Hexagonal TiNiIn from first principles

This crystal was derived from TiPtAl (P63/mmc) by replacing Al by In, then replacing Pt by Ni.

We optimised the atoms and lattice with plane-wave r2SCAN in VASP, keeping the symmetry. For comparison we relaxed it with PBEsol (VASP) and the machine-learned potential MACE-MPA-0.

Computing times, on virtual CPUs of a shared Intel Xeon server
Method | k-points | One run
r2SCAN (VASP) | 9×9×7 | not given
r2SCAN (GPAW) | 9×9×7 | 4.2 min on 4 CPUs
PBEsol (VASP) | 9×9×7 | not given
rMS-RPBEl (VASP) | 9×9×7 | not given
MACE-MPA-0 | n/a | under 1 s on 1 CPU
PBEsol+DMFT (w2dynamics) | 8×8×6 | not given
One run is the wall time to compute the 6-atom cell from scratch, at fixed geometry with those k-points, plus any analysis of its bands, orbitals and charges, which differs between methods. DMFT's k-points and times are for primitive cells, which can have fewer atoms, and one run covers its bands and all the iterations of its loop.

The properties listed below are for a state with no moment on Ni. The density of states is a broadened average over interpolated bands, and can be 20% or more from the value at the Fermi level itself.

The crystal is hexagonal (P63/mmc). Its primitive cell in extended XYZ format, in Å:
6
Lattice="4.4558 0 0 -2.2279 3.8589 0 0 0 5.4654" pbc="T T T"
In 0 2.573 4.099
In 2.228 1.286 1.366
Ti 0 0 0
Ti 0 0 2.733
Ni 0 2.573 1.366
Ni 2.228 1.286 4.099

Method | Formation energy (eV/atom) | Volume per atom (Å³) | Bulk modulus (GPa) | Density of states within 0.4 eV of E_F (states/eV per atom)
r2SCAN | −0.280 | 15.66 | n/a | 0.75
PBEsol | −0.291 | 15.27 | n/a | 0.77
MACE-MPA-0 | −0.240 | 15.75 | 126 | n/a

It has no band gap in r2SCAN, and the states at the Fermi level are mainly Ti d and Ni d. Dynamical mean-field theory (PBEsol+DMFT in w2dynamics; U = 8.5 eV and J = 0.93 eV on Ni d; U = 3.7 eV and J = 0.57 eV on Ti d) describes the paramagnet at 600 K. Such results depend on U and J. The paramagnet is a Fermi liquid. It has a mass enhancement of 1.3 and no large unscreened d moment.

At 0 K, MACE-MPA-0 finds it unstable, with imaginary vibration in a supercell of 48 atoms (down to 26i cm⁻¹).